Relaxed structures: ZrP2

A uniaxial stress strained ZrP2 along [010]. Positive strain is tensile. The atoms and the rest of the lattice relaxed, so that the only stress is the imposed one.

ZrP2 (Pnma), relaxed in r2SCAN (VASP):
{"group": "Pnma", "cell": {"a": 6.522, "b": 3.525, "c": 8.788}, "sites": [["P", "4c", 0.0965, 0.75, 0.6452], ["P", "4c", 0.107, 0.75, 0.0394], ["Zr", "4c", 0.2186, 0.75, 0.3374]]}

ZrP2 (Pnma), +1% uniaxial strain along [010], relaxed in PBE (VASP):
{"group": "Pnma", "cell": {"a": 6.49, "b": 3.556, "c": 8.785}, "sites": [["P", "4c", 0.0964, 0.75, 0.644], ["P", "4c", 0.1097, 0.75, 0.0393], ["Zr", "4c", 0.2208, 0.75, 0.3369]]}

ZrP2 (Pnma), +2% uniaxial strain along [010], relaxed in PBE (VASP):
{"group": "Pnma", "cell": {"a": 6.475, "b": 3.591, "c": 8.768}, "sites": [["P", "4c", 0.0965, 0.75, 0.6444], ["P", "4c", 0.1095, 0.75, 0.0389], ["Zr", "4c", 0.2207, 0.75, 0.3369]]}

ZrP2 (Pnma), +3% uniaxial strain along [010], relaxed in PBE (VASP):
{"group": "Pnma", "cell": {"a": 6.459, "b": 3.626, "c": 8.752}, "sites": [["P", "4c", 0.0968, 0.75, 0.6447], ["P", "4c", 0.1094, 0.75, 0.0385], ["Zr", "4c", 0.2207, 0.75, 0.337]]}

ZrP2 (Pnma), +3% uniaxial strain along [010], relaxed in r2SCAN (VASP):
{"group": "Pnma", "cell": {"a": 6.477, "b": 3.631, "c": 8.739}, "sites": [["P", "4c", 0.0966, 0.75, 0.646], ["P", "4c", 0.1066, 0.75, 0.0384], ["Zr", "4c", 0.2191, 0.75, 0.3375]]}

ZrP2 (Pnma), +3% uniaxial strain along [010], other dimensions held, relaxed in PBE (VASP):
{"group": "Pnma", "cell": {"a": 6.504, "b": 3.626, "c": 8.803}, "sites": [["P", "4c", 0.0963, 0.75, 0.645], ["P", "4c", 0.1088, 0.75, 0.0387], ["Zr", "4c", 0.2205, 0.75, 0.3371]]}
